Orthorhombic GeZnO2 from first principles

This crystal was derived from CdZnO2 (Cmmm; itself made from ZnO by substitution) by replacing Cd by Ge.

Method
The geometry is from r2SCAN (VASP, 520 eV cutoff) under symmetry constraints. Single-point runs followed with the hybrid HSE06@PBE (GPAW). Values from PBE (VASP) follow a separate relaxation.

Computing times, on virtual CPUs of a shared server
Method | k-points | One run
r2SCAN (VASP) | 5×5×8 | not given
r2SCAN (GPAW) | 5×5×8 | 9.9 min on 8 CPUs
PBE (VASP) | 5×5×8 | not given
rSCAN (VASP) | 5×5×8 | not given
HSE06@PBE (GPAW) | 3×3×4 | 3.9 min on 2 CPUs
HSE06 (VASP) | 3×3×4 | not given
One run is the wall time to compute the 8-atom cell from scratch, at fixed geometry with those k-points, plus any analysis of its bands, orbitals and charges, which differs between methods.

A machine-learned potential finds that this structure, once disturbed, distorts and gains at least 269 meV per atom. The HSE06@PBE k-mesh misses a band edge, which was reached by a step of 0.10 eV along the r2SCAN bands. In r2SCAN, the conduction edge lies off the points of symmetry and was only roughly located, which at times puts the electron mass 10% or more off.

Structure
The crystal is orthorhombic (Cmmm). Its primitive cell in POSCAR format:
GeZnO2
1.0
4.164 -4.4273 0
4.164 4.4273 0
0 0 3.2491
O Zn Ge
4 2 2
Direct
0.8261 0.8261 0.5
0.1739 0.1739 0.5
0.2763 0.7237 0
0.7237 0.2763 0
0.8318 0.1682 0.5
0.1682 0.8318 0.5
0.6788 0.6788 0
0.3212 0.3212 0

Properties
Band gap (eV): r2SCAN gives 0.74, HSE06@PBE gives 1.44, PBE gives 0.64
Formation energy (eV/atom): r2SCAN gives −1.034, PBE gives −0.994
Volume per atom (Å³): r2SCAN gives 14.97, PBE gives 15.47
Harmonic-mean electron mass (m_e): r2SCAN gives 0.332, PBE gives 0.360
Highest TO phonon at Γ (cm⁻¹): PBE gives 505

In r2SCAN the gap is indirect; the valence edge is mainly O p and Ge s. The machine-learned potential MACE-MPA-0 has no result, as it relaxes the crystal to another structure.

Stability
At 0 K, PBE finds it unstable, with imaginary vibration at the zone centre (down to 181i cm⁻¹).